Relaxed structures: MnFe2Ni

In MnFe2Ni, one Ni atom in 9 was replaced by Al or Cu. All runs used one cell of 36 atoms, in which the atoms and the lattice relaxed.

MnFe2Ni (P4mm), spin-polarized, relaxed in PBEsol (doubtful):
{"group": "P4mm", "cell": {"a": 2.432, "c": 7.026}, "sites": [["Fe", "1a", 0, 0, 0.4957], ["Fe", "1b", 0.5, 0.5, 0.2471], ["Mn", "1a", 0, 0, 0.006], ["Ni", "1b", 0.5, 0.5, 0.7512]]}

Al substituting for Ni in MnFe2Ni (P4mm), 1 in 9, spin-polarized, relaxed in PBEsol (doubtful):
{"group": "P4mm", "cell": {"a": 7.319, "c": 7.118}, "sites": [["Al", "1a", 0, 0, 0.2486], ["Fe", "1a", 0, 0, 0.7591], ["Fe", "1b", 0.5, 0.5, 0.4985], ["Fe", "4d", 0.1695, 0.1695, 0.5063], ["Fe", "4d", 0.3321, 0.3321, 0.7548], ["Fe", "4e", 0, 0.3381, 0.7618], ["Fe", "4f", 0.1649, 0.5, 0.4992], ["Mn", "1b", 0.5, 0.5, 0.9974], ["Mn", "4d", 0.1691, 0.1691, 0.9861], ["Mn", "4f", 0.1734, 0.5, 0.9966], ["Ni", "4d", 0.3323, 0.3323, 0.2481], ["Ni", "4e", 0, 0.3331, 0.2462]]}

Cu substituting for Ni in MnFe2Ni (P4mm), 1 in 9, spin-polarized, relaxed in PBEsol (doubtful):
{"group": "P4mm", "cell": {"a": 7.295, "c": 7.056}, "sites": [["Cu", "1a", 0, 0, 0.2483], ["Fe", "1a", 0, 0, 0.7583], ["Fe", "1b", 0.5, 0.5, 0.5036], ["Fe", "4d", 0.1672, 0.1672, 0.5065], ["Fe", "4d", 0.3342, 0.3342, 0.7522], ["Fe", "4e", 0, 0.3352, 0.751], ["Fe", "4f", 0.1666, 0.5, 0.504], ["Mn", "1b", 0.5, 0.5, 0.9972], ["Mn", "4d", 0.1734, 0.1734, 0.9933], ["Mn", "4f", 0.1604, 0.5, 0.9926], ["Ni", "4d", 0.3333, 0.3333, 0.2498], ["Ni", "4e", 0, 0.3347, 0.2489]]}
